Relaxed structures: SnSi3

Films of SnSi3 with (10-10) faces were cut to different thicknesses. Hydrogen caps every broken bond. The in-plane lattice was held at the bulk's, and all atoms relaxed.

The (10-10) surface of SnSi3 (P-3m1), 3.5 Å film, hydrogen-capped, relaxed in PBE (VASP):
16
Lattice="4.0561 0 0 0 13.4474 0 0 0 17.3853" pbc="T T F"
H 2.028 10.026 6.304
H 2.028 0.218 6.78
H 2.028 3.431 6.822
H 2.028 6.756 6.77
Sn 2.028 10.496 7.967
Si 2.028 3.952 8.23
Si 2.028 6.31 8.205
Si 2.028 13.092 8.167
Si 0 0.355 9.218
Si 0 7.137 9.18
Si 0 9.495 9.156
Sn 0 2.951 9.418
H 0 6.692 10.615
H 0 10.017 10.563
H 0 13.229 10.606
H 0 3.421 11.081

The (10-10) surface of SnSi3 (P-3m1), 7.0 Å film, hydrogen-capped, relaxed in PBE (VASP):
24
Lattice="4.0561 0 0 0 13.4474 0 0 0 20.8941" pbc="T T F"
H 2.028 10.041 6.334
H 2.028 3.589 6.582
H 2.028 0.186 6.882
H 2.028 6.923 6.884
Si 2.028 3.973 8.034
Sn 2.028 10.449 8.018
Si 2.028 6.329 8.266
Si 2.028 13.057 8.271
Sn 0 2.976 9.246
Si 0 9.462 9.247
Si 0 0.351 9.323
Si 0 7.088 9.321
Si 0 3.985 11.647
Si 0 6.36 11.573
Sn 0 10.472 11.648
Si 0 13.096 11.571
Si 2.028 0.391 12.623
Si 2.028 7.119 12.628
Sn 2.028 2.998 12.876
Si 2.028 9.474 12.86
H 2.028 6.524 14.01
H 2.028 13.261 14.012
H 2.028 9.858 14.312
H 2.028 3.407 14.56

The (10-10) surface of SnSi3 (P-3m1), 10.5 Å film, hydrogen-capped, relaxed in PBE (VASP):
32
Lattice="4.0561 0 0 0 13.4474 0 0 0 24.403" pbc="T T F"
H 2.028 10.109 6.271
H 2.028 3.657 6.51
H 2.028 0.222 6.973
H 2.028 6.968 6.97
Si 2.028 3.972 7.979
Sn 2.028 10.444 7.971
Si 2.028 6.316 8.327
Si 2.028 13.041 8.341
Sn 0 2.963 9.176
Si 0 9.446 9.184
Si 0 0.342 9.396
Si 0 7.078 9.388
Si 0 3.973 11.571
Sn 0 10.448 11.581
Si 0 6.353 11.652
Si 0 13.087 11.656
Si 2.028 0.36 12.747
Sn 2.028 2.999 12.822
Si 2.028 7.094 12.751
Si 2.028 9.475 12.832
Si 2.028 6.369 15.015
Si 2.028 13.105 15.007
Si 2.028 4.001 15.219
Sn 2.028 10.485 15.227
Si 0 0.406 16.062
Si 0 7.132 16.076
Sn 0 3.003 16.432
Si 0 9.475 16.424
H 0 6.479 17.433
H 0 13.226 17.43
H 0 9.791 17.893
H 0 3.339 18.132

The (10-10) surface of SnSi3 (P-3m1), 14.0 Å film, hydrogen-capped, relaxed in PBE (VASP):
40
Lattice="4.0561 0 0 0 13.4474 0 0 0 27.9119" pbc="T T F"
H 2.028 10.152 6.238
H 2.028 3.698 6.474
H 2.028 0.241 7.034
H 2.028 6.99 7.024
Sn 2.028 10.441 7.947
Si 2.028 3.972 7.951
Si 2.028 6.306 8.366
Si 2.028 13.03 8.389
Sn 0 2.953 9.137
Si 0 9.435 9.15
Si 0 0.337 9.447
Si 0 7.072 9.43
Si 0 3.967 11.525
Sn 0 10.444 11.538
Si 0 6.343 11.701
Si 0 13.079 11.713
Si 2.028 0.353 12.816
Sn 2.028 2.988 12.761
Si 2.028 7.083 12.812
Si 2.028 9.461 12.769
Si 2.028 3.986 15.143
Si 2.028 6.364 15.1
Si 2.028 13.095 15.095
Sn 2.028 10.459 15.15
Si 0 0.369 16.199
Si 0 7.105 16.211
Sn 0 3.003 16.374
Si 0 9.481 16.386
Si 0 6.375 18.481
Si 0 13.11 18.465
Si 0 4.012 18.762
Sn 0 10.494 18.774
Si 2.028 0.418 19.523
Si 2.028 7.141 19.546
Sn 2.028 3.007 19.965
Si 2.028 9.475 19.961
H 2.028 6.457 20.888
H 2.028 13.206 20.877
H 2.028 9.749 21.438
H 2.028 3.295 21.674
